Relaxed structures: ZrWTi2Si4

In ZrWTi2Si4, every W atom was replaced by V or Mo. Each began in the structure of ZrWTi2Si4, and the atoms and the lattice relaxed within its symmetry.

ZrWTi2Si4 (Pmm2), unstable to distortion according to a learned potential, relaxed in PBE (VASP):
{"group": "Pmm2", "cell": {"a": 3.592, "b": 7.444, "c": 4.753}, "sites": [["Si", "2g", 0, 0.2651, 0.6216], ["Si", "2h", 0.5, 0.2532, 0.0067], ["Ti", "1b", 0, 0.5, 0.1009], ["Ti", "1d", 0.5, 0.5, 0.5862], ["W", "1a", 0, 0, 0.9864], ["Zr", "1c", 0.5, 0, 0.4758]]}

ZrVTi2Si4 (Pmm2), unstable to distortion according to a learned potential, relaxed in r2SCAN (VASP):
{"group": "Pmm2", "cell": {"a": 3.586, "b": 7.399, "c": 4.644}, "sites": [["Si", "2g", 0, 0.2639, 0.6245], ["Si", "2h", 0.5, 0.2445, 0.9995], ["Ti", "1b", 0, 0.5, 0.1069], ["Ti", "1d", 0.5, 0.5, 0.5925], ["V", "1a", 0, 0, 0.9827], ["Zr", "1c", 0.5, 0, 0.4759]]}

ZrVTi2Si4 (Pmm2), unstable to distortion according to a learned potential, relaxed in PBE (VASP):
{"group": "Pmm2", "cell": {"a": 3.605, "b": 7.412, "c": 4.641}, "sites": [["Si", "2g", 0, 0.2631, 0.6187], ["Si", "2h", 0.5, 0.2456, 0.0044], ["Ti", "1b", 0, 0.5, 0.1073], ["Ti", "1d", 0.5, 0.5, 0.5931], ["V", "1a", 0, 0, 0.9833], ["Zr", "1c", 0.5, 0, 0.4761]]}

ZrMoTi2Si4 (Pmm2), unstable to distortion according to a learned potential, relaxed in PBE (VASP):
{"group": "Pmm2", "cell": {"a": 3.584, "b": 7.462, "c": 4.744}, "sites": [["Mo", "1a", 0, 0, 0.9872], ["Si", "2g", 0, 0.2646, 0.6226], ["Si", "2h", 0.5, 0.2533, 0.0043], ["Ti", "1b", 0, 0.5, 0.1028], ["Ti", "1d", 0.5, 0.5, 0.5866], ["Zr", "1c", 0.5, 0, 0.4756]]}
